Relaxed structures: Ca2La3Ir2

Films of Ca2La3Ir2 with (110) faces were cut to different thicknesses. Each has the bulk's composition, and bare surfaces. Indices refer to the conventional cell of the ordered crystal (C2/m). The in-plane lattice was held at the bulk's, and all atoms relaxed.

Ca2La3Ir2 (C2/m), relaxed in PBEsol (VASP):
{"group": "C2/m", "cell": {"a": 12.585, "b": 3.955, "c": 9.14, "beta": 117.7}, "sites": [["Ca", "4i", 0.1746, 0.5, 0.8097], ["Ir", "4i", 0.1696, 0.5, 0.2469], ["La", "2a", 0, 0, 0], ["La", "4i", 0.1183, 0, 0.433]]}

The (110) surface of Ca2La3Ir2 (C2/m), 3.7 Å film, relaxed in r2SCAN (VASP):
7
Lattice="6.7501 0.0622 0 -2.5246 8.3569 0 0 0 15.4629" pbc="T T F"
Ca 2.049 1.374 6.108
La -1.036 4.477 6.822
La 5.542 0.651 7.731
Ir -2.044 6.85 7.696
Ir 3.853 2.747 7.767
La 2.845 5.121 8.641
Ca -0.24 8.224 9.355

The (110) surface of Ca2La3Ir2 (C2/m), 3.7 Å film, relaxed in PBEsol (VASP):
7
Lattice="6.5958 0.0002 0 -2.5421 8.192 0 0 0 15.4629" pbc="T T F"
Ca 1.997 0.997 6.07
La -1.014 4.345 6.872
La 5.41 0.587 7.731
Ir -1.968 6.748 7.708
Ir 3.649 2.618 7.755
La 2.696 5.021 8.591
Ca 2.227 0.176 9.393

The (110) surface of Ca2La3Ir2 (C2/m), 7.5 Å film, relaxed in r2SCAN (VASP):
14
Lattice="6.7501 0.0622 0 -2.5246 8.3569 0 0 0 19.1903" pbc="T T F"
La -0.72 4.249 6.558
Ir -1.659 6.758 6.805
Ca 2.756 1.54 6.984
La 3.079 5.426 7.905
La 6.157 0.462 8.384
Ir 4.712 3.051 8.672
Ca -0.182 6.857 9.232
Ca 0.784 3.33 9.959
Ir 2.639 7.198 10.518
La 3.719 1.429 10.806
La 4.272 4.823 11.285
Ca 0.37 0.29 12.206
Ir 2.26 3.429 12.385
La 1.321 5.938 12.632

The (110) surface of Ca2La3Ir2 (C2/m), 7.5 Å film, relaxed in PBEsol (VASP):
14
Lattice="6.5958 0.0002 0 -2.5421 8.192 0 0 0 19.1903" pbc="T T F"
La -0.721 4.197 6.55
Ir -1.639 6.702 6.83
Ca 2.692 1.412 6.985
La 2.94 5.294 7.91
La 6.017 0.446 8.373
Ir 4.557 2.98 8.691
Ca -0.277 6.675 9.261
Ca 0.773 3.278 9.93
Ir 2.535 6.973 10.499
La 3.617 1.314 10.817
La 4.152 4.658 11.28
Ca 0.346 0.349 12.205
Ir 2.135 3.251 12.36
La 1.217 5.755 12.64

The (110) surface of Ca2La3Ir2 (C2/m), 11.2 Å film, relaxed in r2SCAN (VASP):
21
Lattice="6.7501 0.0622 0 -2.5246 8.3569 0 0 0 22.9176" pbc="T T F"
Ca 2.2 1.228 6.473
La -1.231 4.308 6.792
Ir 4.706 6.795 7.431
La 2.31 5.51 7.704
La 5.66 0.755 8.161
Ir 3.647 2.925 8.33
Ca -0.227 7.461 9.468
Ca 1.357 2.851 10.214
Ir 2.996 7.238 10.177
La 4.509 4.756 10.441
La 4.334 1.241 11.459
La 1.635 6.082 12.477
Ir 3.147 3.6 12.74
Ca -1.964 7.925 12.703
Ca -0.38 3.315 13.45
Ir 2.496 7.913 14.587
La 3.008 1.726 14.757
La 3.833 5.328 15.213
Ir 1.437 4.043 15.487
La 0.624 6.468 16.125
Ca -0.282 1.191 16.444

The (110) surface of Ca2La3Ir2 (C2/m), 11.2 Å film, relaxed in PBEsol (VASP):
21
Lattice="6.5958 0.0002 0 -2.5421 8.192 0 0 0 22.9176" pbc="T T F"
Ca 2.112 1.074 6.472
La -1.271 4.218 6.824
Ir 4.509 6.629 7.479
La 2.142 5.329 7.774
La 5.506 0.727 8.157
Ir 3.483 2.772 8.379
Ca -0.287 7.353 9.471
Ir 2.919 7.041 10.168
Ca 1.257 2.756 10.264
La 4.384 4.6 10.452
La 4.224 1.174 11.459
La 1.522 5.939 12.466
Ir 2.987 3.499 12.75
Ca -1.947 7.784 12.653
Ca -0.403 3.186 13.447
Ir 2.423 7.768 14.538
La 2.942 1.62 14.761
La 3.764 5.211 15.144
Ir 1.397 3.91 15.439
La 0.581 6.322 16.094
Ca -0.26 1.274 16.445
